Relaxed structures: BaIn2TeSe3

Biaxial strain was applied to BaIn2TeSe3 in the (100) plane. Positive strain is tensile. Indices refer to the conventional cell of the ordered crystal (C2). On the tetragonal axes of the simpler crystal in which Se and Te aren't told apart, (100) is of the type {112}. The atoms and the rest of the lattice relaxed, so that the only stress is the imposed one.

BaIn2TeSe3 (C2), relaxed in r2SCAN (our DFT code):
{"group": "C2", "cell": {"a": 6.86, "b": 11.727, "c": 6.643, "beta": 118.21}, "sites": [["Ba", "2a", 0, 0.0036, 0], ["In", "4c", 0.2416, 0.7458, 0.492], ["Se", "2b", 0, 0.0791, 0.5], ["Se", "4c", 0.1639, 0.7471, 0.8423], ["Te", "2b", 0, 0.4316, 0.5]]}

BaIn2TeSe3 (C2), relaxed in rev-vdW-DF2 (CP2K):
{"group": "C2", "cell": {"a": 6.886, "b": 11.721, "c": 6.647, "beta": 118.2}, "sites": [["Ba", "2a", 0, 0.0033, 0], ["In", "4c", 0.2427, 0.7465, 0.493], ["Se", "2b", 0, 0.075, 0.5], ["Se", "4c", 0.1663, 0.7468, 0.8498], ["Te", "2b", 0, 0.4353, 0.5]]}

BaIn2TeSe3 (C2), -1% biaxial strain in the (100) plane, relaxed in r2SCAN (our DFT code):
{"group": "C2", "cell": {"a": 6.876, "b": 11.61, "c": 6.576, "beta": 117.8}, "sites": [["Ba", "2a", 0, 0.0034, 0], ["In", "4c", 0.2408, 0.7459, 0.4902], ["Se", "2b", 0, 0.078, 0.5], ["Se", "4c", 0.1624, 0.747, 0.8437], ["Te", "2b", 0, 0.4329, 0.5]]}

BaIn2TeSe3 (C2), -1% biaxial strain in the (100) plane, relaxed in PBEsol (our DFT code):
{"group": "C2", "cell": {"a": 6.796, "b": 11.324, "c": 6.458, "beta": 117.83}, "sites": [["Ba", "2a", 0, 0.0035, 0], ["In", "4c", 0.2412, 0.746, 0.4908], ["Se", "2b", 0, 0.0726, 0.5], ["Se", "4c", 0.1649, 0.7468, 0.8525], ["Te", "2b", 0, 0.4383, 0.5]]}

BaIn2TeSe3 (C2), -1% biaxial strain in the (100) plane, relaxed in rev-vdW-DF2 (CP2K):
{"group": "C2", "cell": {"a": 6.905, "b": 11.604, "c": 6.581, "beta": 117.82}, "sites": [["Ba", "2a", 0, 0.0032, 0], ["In", "4c", 0.2419, 0.7466, 0.4913], ["Se", "2b", 0, 0.0739, 0.5], ["Se", "4c", 0.1647, 0.7465, 0.8511], ["Te", "2b", 0, 0.4365, 0.5]]}

BaIn2TeSe3 (C2), -2% biaxial strain in the (100) plane, relaxed in r2SCAN (our DFT code):
{"group": "C2", "cell": {"a": 6.895, "b": 11.493, "c": 6.51, "beta": 117.4}, "sites": [["Ba", "2a", 0, 0.0035, 0], ["In", "4c", 0.2399, 0.746, 0.4882], ["Se", "2b", 0, 0.0769, 0.5], ["Se", "4c", 0.161, 0.7468, 0.845], ["Te", "2b", 0, 0.434, 0.5]]}

BaIn2TeSe3 (C2), -2% biaxial strain in the (100) plane, relaxed in PBEsol (our DFT code):
{"group": "C2", "cell": {"a": 6.818, "b": 11.21, "c": 6.393, "beta": 117.46}, "sites": [["Ba", "2a", 0, 0.0036, 0], ["In", "4c", 0.2403, 0.7461, 0.4888], ["Se", "2b", 0, 0.0715, 0.5], ["Se", "4c", 0.1634, 0.7466, 0.8538], ["Te", "2b", 0, 0.4395, 0.5]]}

BaIn2TeSe3 (C2), -2% biaxial strain in the (100) plane, relaxed in rev-vdW-DF2 (CP2K):
{"group": "C2", "cell": {"a": 6.926, "b": 11.487, "c": 6.514, "beta": 117.44}, "sites": [["Ba", "2a", 0, 0.0033, 0], ["In", "4c", 0.241, 0.7468, 0.4893], ["Se", "2b", 0, 0.0729, 0.5], ["Se", "4c", 0.1634, 0.7462, 0.8524], ["Te", "2b", 0, 0.4377, 0.5]]}

BaIn2TeSe3 (C2), -3% biaxial strain in the (100) plane, relaxed in r2SCAN (our DFT code):
{"group": "C2", "cell": {"a": 6.916, "b": 11.375, "c": 6.443, "beta": 117.02}, "sites": [["Ba", "2a", 0, 0.0037, 0], ["In", "4c", 0.2389, 0.746, 0.4859], ["Se", "2b", 0, 0.0758, 0.5], ["Se", "4c", 0.1599, 0.7467, 0.8463], ["Te", "2b", 0, 0.4351, 0.5]]}

BaIn2TeSe3 (C2), -3% biaxial strain in the (100) plane, relaxed in PBEsol (our DFT code):
{"group": "C2", "cell": {"a": 6.843, "b": 11.096, "c": 6.328, "beta": 117.09}, "sites": [["Ba", "2a", 0, 0.004, 0], ["In", "4c", 0.2394, 0.7462, 0.4867], ["Se", "2b", 0, 0.0705, 0.5], ["Se", "4c", 0.162, 0.7463, 0.8551], ["Te", "2b", 0, 0.4406, 0.5]]}

BaIn2TeSe3 (C2), -3% biaxial strain in the (100) plane, relaxed in rev-vdW-DF2 (CP2K):
{"group": "C2", "cell": {"a": 6.95, "b": 11.37, "c": 6.448, "beta": 117.06}, "sites": [["Ba", "2a", 0, 0.0034, 0], ["In", "4c", 0.24, 0.7469, 0.4869], ["Se", "2b", 0, 0.072, 0.5], ["Se", "4c", 0.1623, 0.746, 0.8536], ["Te", "2b", 0, 0.4389, 0.5]]}

BaIn2TeSe3 (C2), -3% biaxial strain in the (100) plane, other dimensions held, relaxed in r2SCAN (our DFT code):
{"group": "C2", "cell": {"a": 6.814, "b": 11.375, "c": 6.443, "beta": 117.48}, "sites": [["Ba", "2a", 0, 0.0036, 0], ["In", "4c", 0.2392, 0.7457, 0.4863], ["Se", "2b", 0, 0.0745, 0.5], ["Se", "4c", 0.1655, 0.7472, 0.8499], ["Te", "2b", 0, 0.4361, 0.5]]}

BaIn2TeSe3 (C2), -3% biaxial strain in the (100) plane, other dimensions held, relaxed in PBEsol (our DFT code):
{"group": "C2", "cell": {"a": 6.731, "b": 11.096, "c": 6.328, "beta": 117.5}, "sites": [["Ba", "2a", 0, 0.0037, 0], ["In", "4c", 0.2392, 0.7457, 0.4862], ["Se", "2b", 0, 0.0688, 0.5], ["Se", "4c", 0.1687, 0.7473, 0.859], ["Te", "2b", 0, 0.4415, 0.5]]}

BaIn2TeSe3 (C2), -3% biaxial strain in the (100) plane, other dimensions held, relaxed in rev-vdW-DF2 (CP2K):
{"group": "C2", "cell": {"a": 6.84, "b": 11.37, "c": 6.448, "beta": 117.48}, "sites": [["Ba", "2a", 0, 0.0033, 0], ["In", "4c", 0.2399, 0.7464, 0.4868], ["Se", "2b", 0, 0.0705, 0.5], ["Se", "4c", 0.1684, 0.7468, 0.8573], ["Te", "2b", 0, 0.4397, 0.5]]}
